Trigonal YLuAsBi from first principles

The starting structure is that of YAs (Fm-3m), with half of the As replaced by Bi and half of the Y replaced by Lu in one ordered arrangement.

The geometry is from PBE (VASP, 450 eV cutoff) under symmetry constraints. Values from the machine-learned potential PET-OMAD-S follow a separate relaxation.

Computing times, on virtual CPUs of a shared server
Method | k-points | One run
PBE (VASP) | 10×10×10 | 2.7 min on 2 CPUs
PET-OMAD-S | n/a | under 1 s on 1 CPU
One run is the wall time to compute the 4-atom cell from scratch, at fixed geometry with those k-points, plus any analysis of its bands, orbitals and charges, which differs between methods.

The density of states is a broadened average over interpolated bands, and can be 20% or more from the value at the Fermi level itself. The Fermi velocity is from interpolated bands, which at times puts it 10 to 20% too low.

The crystal is trigonal (R3m). Its primitive cell in extended XYZ format, in Å:
4
Lattice="-2.111 3.6563 0 2.111 3.6563 0 -2.111 -1.2188 -7.0474" pbc="T T T"
As 0 2.438 -1.721
Y 0 4.875 -3.354
Lu -2.111 3.656 -0.172
Bi -2.111 3.656 -5.324

At 0 K, PET-OMAD-S finds no imaginary vibration in a supercell of 16 atoms.

Property | PBE | PET-OMAD-S
Formation energy (eV/atom) | −1.144 | −1.089
Volume per atom (Å³) | 27.20 | 26.29
Bulk modulus (GPa) | n/a | 61
Density of states at E_F (states/eV per atom) | 0.18 | n/a
Mean Fermi velocity (10⁵ m/s) | 6.6 | n/a

It has no band gap in PBE.